Relaxed structures: Au5Cu3

In Au5Cu3, every Au atom was replaced by Pd, Pt or Hg. Each began in the structure of Au5Cu3, and the atoms and the lattice relaxed within its symmetry.

Au5Cu3 (P4/mmm), relaxed in r2SCAN (our DFT code) (doubtful):
{"group": "P4/mmm", "cell": {"a": 2.834, "c": 15.254}, "sites": [["Au", "1b", 0, 0, 0.5], ["Au", "2g", 0, 0, 0.2638], ["Au", "2h", 0.5, 0.5, 0.1176], ["Cu", "1a", 0, 0, 0], ["Cu", "2h", 0.5, 0.5, 0.3811]]}

Au5Cu3 (P4/mmm), relaxed in PBEsol (our DFT code):
{"group": "P4/mmm", "cell": {"a": 2.82, "c": 15.011}, "sites": [["Au", "1b", 0, 0, 0.5], ["Au", "2g", 0, 0, 0.2625], ["Au", "2h", 0.5, 0.5, 0.1182], ["Cu", "1a", 0, 0, 0], ["Cu", "2h", 0.5, 0.5, 0.3807]]}

Au5Cu3 (P4/mmm), relaxed in LDA (Quantum ESPRESSO):
{"group": "P4/mmm", "cell": {"a": 2.797, "c": 14.776}, "sites": [["Au", "1b", 0, 0, 0.5], ["Au", "2g", 0, 0, 0.2627], ["Au", "2h", 0.5, 0.5, 0.1182], ["Cu", "1a", 0, 0, 0], ["Cu", "2h", 0.5, 0.5, 0.3808]]}

Au5Cu3 (P4/mmm), relaxed in GAM (VASP) (doubtful: it relaxed to a cell whose proportions differ from the given one's by over 8%):
{"group": "P4/mmm", "cell": {"a": 3.04, "c": 14.29}, "sites": [["Au", "1b", 0, 0, 0.5], ["Au", "2g", 0, 0, 0.2624], ["Au", "2h", 0.5, 0.5, 0.1186], ["Cu", "1a", 0, 0, 0], ["Cu", "2h", 0.5, 0.5, 0.3815]]}

Au5Cu3 (P4/mmm), relaxed in r2SCAN+SOC (our DFT code):
{"group": "P4/mmm", "cell": {"a": 2.823, "c": 15.251}, "sites": [["Au", "1b", 0, 0, 0.5], ["Au", "2g", 0, 0, 0.2633], ["Au", "2h", 0.5, 0.5, 0.1178], ["Cu", "1a", 0, 0, 0], ["Cu", "2h", 0.5, 0.5, 0.3808]]}

Au5Cu3 (P4/mmm), relaxed in HSE06 (our DFT code):
{"group": "P4/mmm", "cell": {"a": 2.836, "c": 15.423}, "sites": [["Au", "1b", 0, 0, 0.5], ["Au", "2g", 0, 0, 0.2616], ["Au", "2h", 0.5, 0.5, 0.1187], ["Cu", "1a", 0, 0, 0], ["Cu", "2h", 0.5, 0.5, 0.38]]}

Au5Cu3 (P4/mmm), relaxed in HSEsol (our DFT code):
{"group": "P4/mmm", "cell": {"a": 2.804, "c": 15.206}, "sites": [["Au", "1b", 0, 0, 0.5], ["Au", "2g", 0, 0, 0.2616], ["Au", "2h", 0.5, 0.5, 0.1187], ["Cu", "1a", 0, 0, 0], ["Cu", "2h", 0.5, 0.5, 0.3801]]}

Au5Cu3 (P4/mmm), relaxed in optB88-vdW (CP2K):
{"group": "P4/mmm", "cell": {"a": 2.868, "c": 15.424}, "sites": [["Au", "1b", 0, 0, 0.5], ["Au", "2g", 0, 0, 0.2623], ["Au", "2h", 0.5, 0.5, 0.1183], ["Cu", "1a", 0, 0, 0], ["Cu", "2h", 0.5, 0.5, 0.3804]]}

Pd5Cu3 (P4/mmm), relaxed in r2SCAN (our DFT code):
{"group": "P4/mmm", "cell": {"a": 2.742, "c": 14.56}, "sites": [["Cu", "1a", 0, 0, 0], ["Cu", "2h", 0.5, 0.5, 0.3793], ["Pd", "1b", 0, 0, 0.5], ["Pd", "2g", 0, 0, 0.2589], ["Pd", "2h", 0.5, 0.5, 0.1205]]}

Pd5Cu3 (P4/mmm), relaxed in PBEsol (our DFT code):
{"group": "P4/mmm", "cell": {"a": 2.72, "c": 14.488}, "sites": [["Cu", "1a", 0, 0, 0], ["Cu", "2h", 0.5, 0.5, 0.3789], ["Pd", "1b", 0, 0, 0.5], ["Pd", "2g", 0, 0, 0.2579], ["Pd", "2h", 0.5, 0.5, 0.121]]}

Pd5Cu3 (P4/mmm), relaxed in GAM (VASP):
{"group": "P4/mmm", "cell": {"a": 2.839, "c": 14.71}, "sites": [["Cu", "1a", 0, 0, 0], ["Cu", "2h", 0.5, 0.5, 0.3793], ["Pd", "1b", 0, 0, 0.5], ["Pd", "2g", 0, 0, 0.2585], ["Pd", "2h", 0.5, 0.5, 0.1212]]}

Pd5Cu3 (P4/mmm), relaxed in r2SCAN+SOC (our DFT code):
{"group": "P4/mmm", "cell": {"a": 2.745, "c": 14.528}, "sites": [["Cu", "1a", 0, 0, 0], ["Cu", "2h", 0.5, 0.5, 0.3793], ["Pd", "1b", 0, 0, 0.5], ["Pd", "2g", 0, 0, 0.2589], ["Pd", "2h", 0.5, 0.5, 0.1205]]}

Pd5Cu3 (P4/mmm), relaxed in HSEsol (our DFT code):
{"group": "P4/mmm", "cell": {"a": 2.719, "c": 14.483}, "sites": [["Cu", "1a", 0, 0, 0], ["Cu", "2h", 0.5, 0.5, 0.379], ["Pd", "1b", 0, 0, 0.5], ["Pd", "2g", 0, 0, 0.2585], ["Pd", "2h", 0.5, 0.5, 0.1208]]}

Pd5Cu3 (P4/mmm), relaxed in optB88-vdW (CP2K):
{"group": "P4/mmm", "cell": {"a": 2.787, "c": 14.733}, "sites": [["Cu", "1a", 0, 0, 0], ["Cu", "2h", 0.5, 0.5, 0.3787], ["Pd", "1b", 0, 0, 0.5], ["Pd", "2g", 0, 0, 0.2576], ["Pd", "2h", 0.5, 0.5, 0.1209]]}

Pt5Cu3 (P4/mmm), relaxed in PBEsol (our DFT code):
{"group": "P4/mmm", "cell": {"a": 2.731, "c": 14.694}, "sites": [["Cu", "1a", 0, 0, 0], ["Cu", "2h", 0.5, 0.5, 0.3792], ["Pt", "1b", 0, 0, 0.5], ["Pt", "2g", 0, 0, 0.2578], ["Pt", "2h", 0.5, 0.5, 0.1213]]}

Pt5Cu3 (P4/mmm), relaxed in GAM (VASP):
{"group": "P4/mmm", "cell": {"a": 2.789, "c": 15.025}, "sites": [["Cu", "1a", 0, 0, 0], ["Cu", "2h", 0.5, 0.5, 0.3789], ["Pt", "1b", 0, 0, 0.5], ["Pt", "2g", 0, 0, 0.257], ["Pt", "2h", 0.5, 0.5, 0.1218]]}

Pt5Cu3 (P4/mmm), relaxed in r2SCAN+SOC (our DFT code):
{"group": "P4/mmm", "cell": {"a": 2.738, "c": 14.854}, "sites": [["Cu", "1a", 0, 0, 0], ["Cu", "2h", 0.5, 0.5, 0.3793], ["Pt", "1b", 0, 0, 0.5], ["Pt", "2g", 0, 0, 0.2579], ["Pt", "2h", 0.5, 0.5, 0.1213]]}

Pt5Cu3 (P4/mmm), relaxed in HSEsol (our DFT code):
{"group": "P4/mmm", "cell": {"a": 2.715, "c": 14.759}, "sites": [["Cu", "1a", 0, 0, 0], ["Cu", "2h", 0.5, 0.5, 0.379], ["Pt", "1b", 0, 0, 0.5], ["Pt", "2g", 0, 0, 0.2573], ["Pt", "2h", 0.5, 0.5, 0.1216]]}

Pt5Cu3 (P4/mmm), relaxed in optB88-vdW (CP2K):
{"group": "P4/mmm", "cell": {"a": 2.781, "c": 15.032}, "sites": [["Cu", "1a", 0, 0, 0], ["Cu", "2h", 0.5, 0.5, 0.3789], ["Pt", "1b", 0, 0, 0.5], ["Pt", "2g", 0, 0, 0.2573], ["Pt", "2h", 0.5, 0.5, 0.1215]]}

Hg5Cu3 (P4/mmm), unstable to distortion according to a learned potential, relaxed in PBEsol (our DFT code):
{"group": "P4/mmm", "cell": {"a": 3.014, "c": 15.315}, "sites": [["Cu", "1a", 0, 0, 0], ["Cu", "2h", 0.5, 0.5, 0.3863], ["Hg", "1b", 0, 0, 0.5], ["Hg", "2g", 0, 0, 0.2725], ["Hg", "2h", 0.5, 0.5, 0.1145]]}

Hg5Cu3 (P4/mmm), unstable to distortion according to a learned potential, relaxed in LDA (Quantum ESPRESSO) (doubtful: it relaxed to a cell whose proportions differ from the given one's by over 8%):
{"group": "P4/mmm", "cell": {"a": 3.071, "c": 14.138}, "sites": [["Cu", "1a", 0, 0, 0], ["Cu", "2h", 0.5, 0.5, 0.3869], ["Hg", "1b", 0, 0, 0.5], ["Hg", "2g", 0, 0, 0.2722], ["Hg", "2h", 0.5, 0.5, 0.1152]]}

Hg5Cu3 (P4/mmm), unstable to distortion according to a learned potential, relaxed in GAM (VASP) (doubtful: it relaxed to a cell whose proportions differ from the given one's by over 8%):
{"group": "P4/mmm", "cell": {"a": 3.262, "c": 15.309}, "sites": [["Cu", "1a", 0, 0, 0], ["Cu", "2h", 0.5, 0.5, 0.3903], ["Hg", "1b", 0, 0, 0.5], ["Hg", "2g", 0, 0, 0.2743], ["Hg", "2h", 0.5, 0.5, 0.1165]]}

Hg5Cu3 (P4/mmm), unstable to distortion according to a learned potential, relaxed in r2SCAN+SOC (our DFT code):
{"group": "P4/mmm", "cell": {"a": 3.034, "c": 15.51}, "sites": [["Cu", "1a", 0, 0, 0], ["Cu", "2h", 0.5, 0.5, 0.387], ["Hg", "1b", 0, 0, 0.5], ["Hg", "2g", 0, 0, 0.2744], ["Hg", "2h", 0.5, 0.5, 0.1135]]}

Hg5Cu3 (P4/mmm), unstable to distortion according to a learned potential, relaxed in HSE06 (our DFT code) (doubtful: it relaxed to a cell whose proportions differ from the given one's by over 8%):
{"group": "P4/mmm", "cell": {"a": 3.17, "c": 14.48}, "sites": [["Cu", "1a", 0, 0, 0], ["Cu", "2h", 0.5, 0.5, 0.3869], ["Hg", "1b", 0, 0, 0.5], ["Hg", "2g", 0, 0, 0.2717], ["Hg", "2h", 0.5, 0.5, 0.1151]]}

Hg5Cu3 (P4/mmm), unstable to distortion according to a learned potential, relaxed in HSEsol (our DFT code) (doubtful: it relaxed to a cell whose proportions differ from the given one's by over 8%):
{"group": "P4/mmm", "cell": {"a": 3.126, "c": 14.109}, "sites": [["Cu", "1a", 0, 0, 0], ["Cu", "2h", 0.5, 0.5, 0.3863], ["Hg", "1b", 0, 0, 0.5], ["Hg", "2g", 0, 0, 0.2706], ["Hg", "2h", 0.5, 0.5, 0.1156]]}

Hg5Cu3 (P4/mmm), unstable to distortion according to a learned potential, relaxed in optB88-vdW (CP2K):
{"group": "P4/mmm", "cell": {"a": 3.146, "c": 15.633}, "sites": [["Cu", "1a", 0, 0, 0], ["Cu", "2h", 0.5, 0.5, 0.3876], ["Hg", "1b", 0, 0, 0.5], ["Hg", "2g", 0, 0, 0.2745], ["Hg", "2h", 0.5, 0.5, 0.1135]]}

Pd5Cu3 (P4/mmm), held on the lattice of Au5Cu3, relaxed in r2SCAN (our DFT code):
{"group": "P4/mmm", "cell": {"a": 2.833, "c": 15.267}, "sites": [["Cu", "1a", 0, 0, 0], ["Cu", "2h", 0.5, 0.5, 0.3792], ["Pd", "1b", 0, 0, 0.5], ["Pd", "2g", 0, 0, 0.259], ["Pd", "2h", 0.5, 0.5, 0.1204]]}

Pd5Cu3 (P4/mmm), held on the lattice of Au5Cu3, relaxed in PBEsol (our DFT code):
{"group": "P4/mmm", "cell": {"a": 2.82, "c": 15.011}, "sites": [["Cu", "1a", 0, 0, 0], ["Cu", "2h", 0.5, 0.5, 0.3787], ["Pd", "1b", 0, 0, 0.5], ["Pd", "2g", 0, 0, 0.2576], ["Pd", "2h", 0.5, 0.5, 0.1211]]}

Pd5Cu3 (P4/mmm), held on the lattice of Au5Cu3, relaxed in GAM (VASP) (doubtful: it relaxed to a cell whose proportions differ from the given one's by over 8%):
{"group": "P4/mmm", "cell": {"a": 3.034, "c": 14.347}, "sites": [["Cu", "1a", 0, 0, 0], ["Cu", "2h", 0.5, 0.5, 0.3802], ["Pd", "1b", 0, 0, 0.5], ["Pd", "2g", 0, 0, 0.2599], ["Pd", "2h", 0.5, 0.5, 0.121]]}

Pd5Cu3 (P4/mmm), held on the lattice of Au5Cu3, relaxed in r2SCAN+SOC (our DFT code):
{"group": "P4/mmm", "cell": {"a": 2.823, "c": 15.25}, "sites": [["Cu", "1a", 0, 0, 0], ["Cu", "2h", 0.5, 0.5, 0.3791], ["Pd", "1b", 0, 0, 0.5], ["Pd", "2g", 0, 0, 0.2588], ["Pd", "2h", 0.5, 0.5, 0.1205]]}

Pd5Cu3 (P4/mmm), held on the lattice of Au5Cu3, relaxed in HSEsol (our DFT code):
{"group": "P4/mmm", "cell": {"a": 2.805, "c": 15.193}, "sites": [["Cu", "1a", 0, 0, 0], ["Cu", "2h", 0.5, 0.5, 0.3784], ["Pd", "1b", 0, 0, 0.5], ["Pd", "2g", 0, 0, 0.2579], ["Pd", "2h", 0.5, 0.5, 0.1209]]}

Pd5Cu3 (P4/mmm), held on the lattice of Au5Cu3, relaxed in optB88-vdW (CP2K):
{"group": "P4/mmm", "cell": {"a": 2.868, "c": 15.425}, "sites": [["Cu", "1a", 0, 0, 0], ["Cu", "2h", 0.5, 0.5, 0.3787], ["Pd", "1b", 0, 0, 0.5], ["Pd", "2g", 0, 0, 0.2574], ["Pd", "2h", 0.5, 0.5, 0.1212]]}
